Relaxed structures: La3CSb

In La3CSb, every Sb atom was replaced by As or Sn. Each began in the structure of La3CSb, and the atoms and the lattice relaxed within its symmetry.

La3CSb (Pm-3m), relaxed in MS1 (VASP):
{"group": "Pm-3m", "cell": {"a": 5.169}, "sites": [["C", "1b", 0.5, 0.5, 0.5], ["La", "3c", 0, 0.5, 0.5], ["Sb", "1a", 0, 0, 0]]}

La3CSb (Pm-3m), relaxed in LDA (CP2K):
{"group": "Pm-3m", "cell": {"a": 5.108}, "sites": [["C", "1b", 0.5, 0.5, 0.5], ["La", "3c", 0, 0.5, 0.5], ["Sb", "1a", 0, 0, 0]]}

La3CAs (Pm-3m), unstable to distortion according to a learned potential, relaxed in PBEsol (our DFT code):
{"group": "Pm-3m", "cell": {"a": 5.035}, "sites": [["As", "1a", 0, 0, 0], ["C", "1b", 0.5, 0.5, 0.5], ["La", "3c", 0, 0.5, 0.5]]}

La3CAs (Pm-3m), unstable to distortion according to a learned potential, relaxed in MS1 (VASP):
{"group": "Pm-3m", "cell": {"a": 5.091}, "sites": [["As", "1a", 0, 0, 0], ["C", "1b", 0.5, 0.5, 0.5], ["La", "3c", 0, 0.5, 0.5]]}

La3CAs (Pm-3m), unstable to distortion according to a learned potential, relaxed in LDA (CP2K):
{"group": "Pm-3m", "cell": {"a": 5.029}, "sites": [["As", "1a", 0, 0, 0], ["C", "1b", 0.5, 0.5, 0.5], ["La", "3c", 0, 0.5, 0.5]]}

La3CSn (Pm-3m), relaxed in r2SCAN (our DFT code):
{"group": "Pm-3m", "cell": {"a": 5.222}, "sites": [["C", "1b", 0.5, 0.5, 0.5], ["La", "3c", 0, 0.5, 0.5], ["Sn", "1a", 0, 0, 0]]}

La3CSn (Pm-3m), relaxed in PBEsol (our DFT code):
{"group": "Pm-3m", "cell": {"a": 5.147}, "sites": [["C", "1b", 0.5, 0.5, 0.5], ["La", "3c", 0, 0.5, 0.5], ["Sn", "1a", 0, 0, 0]]}

La3CSn (Pm-3m), relaxed in MS1 (VASP):
{"group": "Pm-3m", "cell": {"a": 5.201}, "sites": [["C", "1b", 0.5, 0.5, 0.5], ["La", "3c", 0, 0.5, 0.5], ["Sn", "1a", 0, 0, 0]]}

La3CSn (Pm-3m), relaxed in LDA (CP2K):
{"group": "Pm-3m", "cell": {"a": 5.137}, "sites": [["C", "1b", 0.5, 0.5, 0.5], ["La", "3c", 0, 0.5, 0.5], ["Sn", "1a", 0, 0, 0]]}

La3CAs (Pm-3m), held on the lattice of La3CSb, relaxed in r2SCAN (our DFT code):
{"group": "Pm-3m", "cell": {"a": 5.188}, "sites": [["As", "1a", 0, 0, 0], ["C", "1b", 0.5, 0.5, 0.5], ["La", "3c", 0, 0.5, 0.5]]}

La3CAs (Pm-3m), held on the lattice of La3CSb, relaxed in PBEsol (our DFT code):
{"group": "Pm-3m", "cell": {"a": 5.114}, "sites": [["As", "1a", 0, 0, 0], ["C", "1b", 0.5, 0.5, 0.5], ["La", "3c", 0, 0.5, 0.5]]}

La3CAs (Pm-3m), held on the lattice of La3CSb, relaxed in MS1 (VASP):
{"group": "Pm-3m", "cell": {"a": 5.169}, "sites": [["As", "1a", 0, 0, 0], ["C", "1b", 0.5, 0.5, 0.5], ["La", "3c", 0, 0.5, 0.5]]}

La3CAs (Pm-3m), held on the lattice of La3CSb, relaxed in LDA (CP2K):
{"group": "Pm-3m", "cell": {"a": 5.108}, "sites": [["As", "1a", 0, 0, 0], ["C", "1b", 0.5, 0.5, 0.5], ["La", "3c", 0, 0.5, 0.5]]}
